Relaxed structures: SrZn5

In SrZn5, one Zn atom in 30 (6-fold site) was replaced by Pd or In. All runs used one cell of 36 atoms, in which the atoms and the lattice relaxed.

SrZn5 (P6/mmm), relaxed in r2SCAN:
{"group": "P6/mmm", "cell": {"a": 5.475, "c": 4.206}, "sites": [["Sr", "1a", 0, 0, 0], ["Zn", "2c", "1/3", "2/3", 0], ["Zn", "3g", 0, 0.5, 0.5]]}

SrZn5 (P6/mmm), relaxed in r2SCAN+SOC:
{"group": "P6/mmm", "cell": {"a": 5.477, "c": 4.202}, "sites": [["Sr", "1a", 0, 0, 0], ["Zn", "2c", "1/3", "2/3", 0], ["Zn", "3g", 0, 0.5, 0.5]]}

Pd substituting for Zn (6-fold site) in SrZn5 (P6/mmm), 1 in 30, relaxed in r2SCAN:
{"group": "R32", "cell": {"a": 9.506, "c": 25.178}, "sites": [["Pd", "3a", 0, 0, 0], ["Sr", "9d", 0, 0.6686, 0], ["Sr", "9e", 0, 0.6677, 0.5], ["Zn", "3b", 0, 0, 0.5], ["Zn", "6c", 0, 0, 0.1666], ["Zn", "6c", 0, 0, 0.3333], ["Zn", "9d", 0, 0.3322, 0], ["Zn", "9e", 0, 0.335, 0.5], ["Zn", "18f", 0.0009, 0.1678, 0.9169], ["Zn", "18f", 0.0009, 0.1668, 0.2501], ["Zn", "18f", 0.0014, 0.167, 0.4167]]}

Pd substituting for Zn (6-fold site) in SrZn5 (P6/mmm), 1 in 30, relaxed in PBEsol:
{"group": "R32", "cell": {"a": 9.411, "c": 25.084}, "sites": [["Pd", "3b", 0, 0, 0.5], ["Sr", "9d", 0, 0.668, 0], ["Sr", "9e", 0, 0.6683, 0.5], ["Zn", "3a", 0, 0, 0], ["Zn", "6c", 0, 0, 0.1666], ["Zn", "6c", 0, 0, 0.3331], ["Zn", "9d", 0, 0.3354, 0], ["Zn", "9e", 0, 0.3316, 0.5], ["Zn", "18f", 0.0006, 0.1667, 0.7502], ["Zn", "18f", 0.001, 0.1676, 0.4168], ["Zn", "18f", 0.0015, 0.1672, 0.9168]]}

Pd substituting for Zn (6-fold site) in SrZn5 (P6/mmm), 1 in 30, relaxed in r2SCAN+SOC:
{"group": "R32", "cell": {"a": 9.499, "c": 25.191}, "sites": [["Pd", "3a", 0, 0, 0], ["Sr", "9d", 0, 0.6687, 0], ["Sr", "9e", 0, 0.6679, 0.5], ["Zn", "3b", 0, 0, 0.5], ["Zn", "6c", 0, 0, 0.1667], ["Zn", "6c", 0, 0, 0.3333], ["Zn", "9d", 0, 0.3324, 0], ["Zn", "9e", 0, 0.3352, 0.5], ["Zn", "18f", 0.0006, 0.1666, 0.2501], ["Zn", "18f", 0.0011, 0.1679, 0.9169], ["Zn", "18f", 0.0015, 0.1671, 0.4168]]}

In substituting for Zn (6-fold site) in SrZn5 (P6/mmm), 1 in 30, relaxed in r2SCAN:
{"group": "R32", "cell": {"a": 9.533, "c": 25.407}, "sites": [["In", "3b", 0, 0, 0.5], ["Sr", "9d", 0, 0.6658, 0], ["Sr", "9e", 0, 0.66, 0.5], ["Zn", "3a", 0, 0, 0], ["Zn", "6c", 0, 0, 0.1666], ["Zn", "6c", 0, 0, 0.3329], ["Zn", "9d", 0, 0.3294, 0], ["Zn", "9e", 0, 0.3322, 0.5], ["Zn", "18f", 0.0001, 0.1659, 0.9166], ["Zn", "18f", 0.0001, 0.1724, 0.5865], ["Zn", "18f", 0.0002, 0.1661, 0.7501]]}

In substituting for Zn (6-fold site) in SrZn5 (P6/mmm), 1 in 30, relaxed in PBEsol:
{"group": "R32", "cell": {"a": 9.442, "c": 25.292}, "sites": [["In", "3b", 0, 0, 0.5], ["Sr", "9d", 0, 0.6656, 0], ["Sr", "9e", 0, 0.6599, 0.5], ["Zn", "3a", 0, 0, 0], ["Zn", "6c", 0, 0, 0.1667], ["Zn", "6c", 0, 0, 0.3327], ["Zn", "9d", 0, 0.329, 0], ["Zn", "9e", 0, 0.3318, 0.5], ["Zn", "18f", 0.0001, 0.1658, 0.9165], ["Zn", "18f", 0.0003, 0.1721, 0.5866], ["Zn", "18f", 0.0003, 0.1664, 0.7501]]}

In substituting for Zn (6-fold site) in SrZn5 (P6/mmm), 1 in 30, relaxed in r2SCAN+SOC:
{"group": "R32", "cell": {"a": 9.532, "c": 25.4}, "sites": [["In", "3b", 0, 0, 0.5], ["Sr", "9d", 0, 0.6657, 0], ["Sr", "9e", 0, 0.66, 0.5], ["Zn", "3a", 0, 0, 0], ["Zn", "6c", 0, 0, 0.1666], ["Zn", "6c", 0, 0, 0.3329], ["Zn", "9d", 0, 0.3293, 0], ["Zn", "9e", 0, 0.3321, 0.5], ["Zn", "18f", 0, 0.1658, 0.9166], ["Zn", "18f", 0.0002, 0.1725, 0.5865], ["Zn", "18f", 0.0002, 0.1661, 0.7501]]}
